Relaxed structures: ScAlN2

In ScAlN2, a fraction x of the Al atoms was replaced by Ga. Every composition used one cell of 8 atoms with 2 of these sites, and the atoms and the lattice relaxed.

Sc2AlGaN4 (Cm), relaxed in LDA (CP2K):
{"group": "Cm", "cell": {"a": 10.044, "b": 3.032, "c": 5.249, "beta": 99.18}, "sites": [["Al", "2a", 0.1262, 0, 0.3732], ["Ga", "2a", 0.372, 0.5, 0.6231], ["N", "2a", 0.0031, 0, 0.0119], ["N", "2a", 0.0055, 0.5, 0.4956], ["N", "2a", 0.2431, 0.5, 0.2618], ["N", "2a", 0.2519, 0, 0.7325], ["Sc", "2a", 0.1235, 0.5, 0.8676], ["Sc", "2a", 0.3746, 0, 0.1343]]}
